Relaxed structures: NaCd4As3

Films of NaCd4As3 with (11-20) faces were cut to different thicknesses. Each has the bulk's composition, and bare surfaces. The in-plane lattice was held at the bulk's, and all atoms relaxed.

The (11-20) surface of NaCd4As3 (R-3m), 4.4 Å film, relaxed in r2SCAN:
16
Lattice="11.6214 0.0241 0 -1.7378 7.5512 0 0 0 15.2218" pbc="T T F"
As 1.574 1.596 6.148
As 8.31 5.979 6.148
Cd 4.138 2.168 6.523
Cd 5.746 5.407 6.523
As 5.811 0.012 6.707
Na -0.869 3.776 6.807
Cd 8.874 0.527 7.108
Cd 1.01 7.048 7.108
Cd 1.879 3.273 8.114
Cd 8.005 4.303 8.114
Na 0 0 8.415
As 4.942 3.788 8.515
Cd 6.615 1.631 8.699
Cd 3.269 5.944 8.699
As 9.179 2.204 9.073
As 0.705 5.372 9.073

The (11-20) surface of NaCd4As3 (R-3m), 4.4 Å film, relaxed in PBEsol:
16
Lattice="11.4459 0.002 0 -1.7257 7.4989 0 0 0 15.2218" pbc="T T F"
As 1.543 1.572 6.141
As 8.177 5.929 6.141
Cd 4.084 2.17 6.531
Cd 5.636 5.331 6.531
As 5.723 0.001 6.666
Na -0.863 3.749 6.785
Cd 8.72 0.505 7.117
Cd 1 6.996 7.117
Cd 1.863 3.246 8.105
Cd 7.857 4.254 8.105
Na 0 0 8.437
As 4.86 3.75 8.556
Cd 6.499 1.581 8.691
Cd 3.221 5.92 8.691
As 9.04 2.18 9.081
As 0.681 5.321 9.081

The (11-20) surface of NaCd4As3 (R-3m), 6.7 Å film, relaxed in r2SCAN:
24
Lattice="11.6214 0.0241 0 -1.7378 7.5512 0 0 0 17.4437" pbc="T T F"
As 1.696 1.904 6.222
As 8.187 5.671 6.222
As 5.811 0.012 6.412
Cd 4.263 2.311 6.424
Cd 5.621 5.264 6.424
Na -0.869 3.776 6.65
Cd 8.811 0.35 6.919
Cd 1.073 7.225 6.919
Na 0 0 8.722
Cd 6.504 1.431 8.722
As 9.177 2.229 8.722
Cd 1.965 2.846 8.722
As 4.942 3.788 8.722
Cd 7.918 4.729 8.722
As 0.707 5.346 8.722
Cd 3.38 6.144 8.722
Cd 8.811 0.35 10.525
Cd 1.073 7.225 10.525
Na -0.869 3.776 10.794
As 5.811 0.012 11.032
Cd 4.263 2.311 11.019
Cd 5.621 5.264 11.019
As 1.696 1.904 11.222
As 8.187 5.671 11.222

The (11-20) surface of NaCd4As3 (R-3m), 6.7 Å film, relaxed in PBEsol:
24
Lattice="11.4459 0.002 0 -1.7257 7.4989 0 0 0 17.4437" pbc="T T F"
As 1.669 1.87 6.239
As 8.051 5.631 6.239
As 5.723 0.001 6.398
Cd 4.218 2.345 6.383
Cd 5.502 5.156 6.383
Na -0.863 3.749 6.644
Cd 8.621 0.321 6.951
Cd 1.099 7.18 6.951
Na 0 0 8.722
Cd 6.357 1.401 8.722
As 9.002 2.219 8.722
Cd 1.997 2.805 8.722
As 4.86 3.75 8.722
Cd 7.723 4.696 8.722
As 0.718 5.282 8.722
Cd 3.364 6.1 8.722
Cd 8.621 0.321 10.492
Cd 1.099 7.18 10.492
Na -0.863 3.749 10.799
As 5.723 0.001 11.046
Cd 4.218 2.345 11.061
Cd 5.502 5.156 11.061
As 1.669 1.87 11.205
As 8.051 5.631 11.205

The (11-20) surface of NaCd4As3 (R-3m), 8.9 Å film, relaxed in r2SCAN:
32
Lattice="11.6214 0.0241 0 -1.7378 7.5512 0 0 0 19.6655" pbc="T T F"
As 1.702 1.879 6.152
As 8.181 5.696 6.152
Cd 4.246 2.294 6.523
Cd 5.638 5.281 6.523
As 5.811 0.012 6.646
Na -0.869 3.776 6.598
Cd 8.871 0.337 7.004
Cd 1.013 7.238 7.004
Cd 1.787 2.93 8.594
Cd 8.097 4.645 8.594
Na 0 0 8.684
Cd 6.663 1.563 8.739
As 4.942 3.788 8.726
Cd 3.221 6.012 8.739
As 9.297 2.216 8.757
As 0.586 5.36 8.757
As 5.811 0.012 10.94
As 1.455 1.584 10.909
Cd 4.09 2.236 10.927
Cd 5.794 5.339 10.927
As 8.428 5.991 10.909
Na -0.869 3.776 10.982
Cd 8.966 0.869 11.072
Cd 0.918 6.706 11.072
Cd 1.882 3.462 12.662
Cd 8.002 4.113 12.662
As 4.942 3.788 13.02
Na 0 0 13.067
Cd 6.507 1.505 13.143
Cd 3.377 6.07 13.143
As 9.05 1.92 13.513
As 0.833 5.655 13.513

The (11-20) surface of NaCd4As3 (R-3m), 8.9 Å film, relaxed in PBEsol:
32
Lattice="11.4459 0.002 0 -1.7257 7.4989 0 0 0 19.6655" pbc="T T F"
As 1.686 1.863 6.183
As 8.034 5.638 6.183
Cd 4.222 2.33 6.457
Cd 5.499 5.171 6.457
As 5.723 0.001 6.642
Na -0.863 3.749 6.606
Cd 8.664 0.291 7.057
Cd 1.056 7.21 7.057
Na 0 0 8.631
Cd 1.83 2.921 8.611
Cd 7.89 4.58 8.611
As 4.86 3.75 8.741
Cd 6.542 1.542 8.756
As 9.164 2.19 8.77
As 0.556 5.311 8.77
Cd 3.179 5.959 8.756
As 5.723 0.001 10.924
As 1.419 1.561 10.895
Cd 4.041 2.209 10.909
Cd 5.679 5.291 10.909
As 8.301 5.94 10.895
Na -0.863 3.749 11.035
Cd 8.753 0.83 11.054
Cd 0.967 6.67 11.054
Cd 1.919 3.461 12.609
Cd 7.801 4.04 12.609
As 4.86 3.75 13.023
Na 0 0 13.059
Cd 6.361 1.422 13.209
Cd 3.359 6.079 13.209
As 8.897 1.888 13.482
As 0.823 5.613 13.482

The (11-20) surface of NaCd4As3 (R-3m), 11.1 Å film, relaxed in r2SCAN:
40
Lattice="11.6214 0.0241 0 -1.7378 7.5512 0 0 0 21.8873" pbc="T T F"
As 1.78 1.934 6.169
As 8.104 5.642 6.169
As 5.811 0.012 6.551
Cd 4.322 2.354 6.576
Na -0.869 3.776 6.569
Cd 5.562 5.221 6.576
Cd 8.74 0.306 6.934
Cd 1.143 7.269 6.934
Na 0 0 8.468
Cd 1.809 2.94 8.625
Cd 8.075 4.636 8.625
As 9.265 2.196 8.668
As 0.619 5.38 8.668
Cd 6.629 1.512 8.774
Cd 3.255 6.064 8.774
As 4.942 3.788 8.899
As 5.811 0.012 10.944
Cd 9.307 0.824 10.944
As 1.355 1.659 10.944
Cd 3.976 2.129 10.944
Na -0.869 3.776 10.944
Cd 5.907 5.446 10.944
As 8.529 5.916 10.944
Cd 0.577 6.751 10.944
As 4.942 3.788 12.988
Cd 6.629 1.512 13.113
Cd 3.255 6.064 13.113
As 9.265 2.196 13.219
As 0.619 5.38 13.219
Cd 1.809 2.94 13.262
Cd 8.075 4.636 13.262
Na 0 0 13.42
Cd 8.74 0.306 14.954
Cd 1.143 7.269 14.954
As 5.811 0.012 15.336
Cd 4.322 2.354 15.311
Na -0.869 3.776 15.318
Cd 5.562 5.221 15.311
As 1.78 1.934 15.718
As 8.104 5.642 15.718

The (11-20) surface of NaCd4As3 (R-3m), 11.1 Å film, relaxed in PBEsol:
40
Lattice="11.4459 0.002 0 -1.7257 7.4989 0 0 0 21.8873" pbc="T T F"
As 1.746 1.927 6.21
As 7.974 5.574 6.21
As 5.723 0.001 6.531
Cd 4.285 2.371 6.53
Cd 5.435 5.13 6.53
Na -0.863 3.749 6.591
Cd 8.59 0.264 6.988
Cd 1.13 7.237 6.988
Na 0 0 8.532
As 9.119 2.169 8.692
Cd 1.847 2.925 8.659
Cd 7.873 4.576 8.659
As 0.601 5.332 8.692
Cd 6.495 1.487 8.755
Cd 3.225 6.014 8.755
As 4.86 3.75 8.922
As 5.723 0.001 10.944
Cd 9.013 0.773 10.944
As 1.303 1.623 10.944
Cd 3.907 2.12 10.944
Na -0.863 3.749 10.944
Cd 5.813 5.381 10.944
As 8.417 5.878 10.944
Cd 0.707 6.728 10.944
As 4.86 3.75 12.966
Cd 6.495 1.487 13.132
Cd 3.225 6.014 13.132
As 9.119 2.169 13.195
Cd 1.847 2.925 13.228
Cd 7.873 4.576 13.228
As 0.601 5.332 13.195
Na 0 0 13.355
Cd 8.59 0.264 14.899
Cd 1.13 7.237 14.899
Na -0.863 3.749 15.296
As 5.723 0.001 15.356
Cd 4.285 2.371 15.357
Cd 5.435 5.13 15.357
As 1.746 1.927 15.678
As 7.974 5.574 15.678

The (11-20) surface of NaCd4As3 (R-3m), 11.1 Å film, relaxed in r2SCAN+D3(BJ):
40
Lattice="11.4368 -0.0029 0 -1.7276 7.5071 0 0 0 21.8873" pbc="T T F"
As 1.708 1.917 6.182
As 8.001 5.587 6.182
As 5.718 -0.001 6.544
Cd 4.252 2.349 6.538
Na -0.864 3.754 6.549
Cd 5.457 5.155 6.538
Cd 8.613 0.287 6.936
Cd 1.096 7.218 6.936
Na 0 0 8.499
Cd 1.775 2.918 8.637
Cd 7.935 4.586 8.637
As 9.142 2.163 8.675
As 0.567 5.341 8.675
Cd 6.519 1.489 8.777
Cd 3.19 6.015 8.777
As 4.855 3.752 8.896
As 5.718 -0.001 10.944
Cd 9.135 0.794 10.944
As 1.299 1.639 10.944
Cd 3.906 2.118 10.944
Na -0.864 3.754 10.944
Cd 5.803 5.387 10.944
As 8.411 5.865 10.944
Cd 0.574 6.711 10.944
As 4.855 3.752 12.991
Cd 6.519 1.489 13.11
Cd 3.19 6.015 13.11
As 9.142 2.163 13.212
As 0.567 5.341 13.212
Cd 1.775 2.918 13.25
Cd 7.935 4.586 13.25
Na 0 0 13.388
Cd 8.613 0.287 14.951
Cd 1.096 7.218 14.951
As 5.718 -0.001 15.343
Cd 4.252 2.349 15.349
Na -0.864 3.754 15.339
Cd 5.457 5.155 15.349
As 1.708 1.917 15.706
As 8.001 5.587 15.706
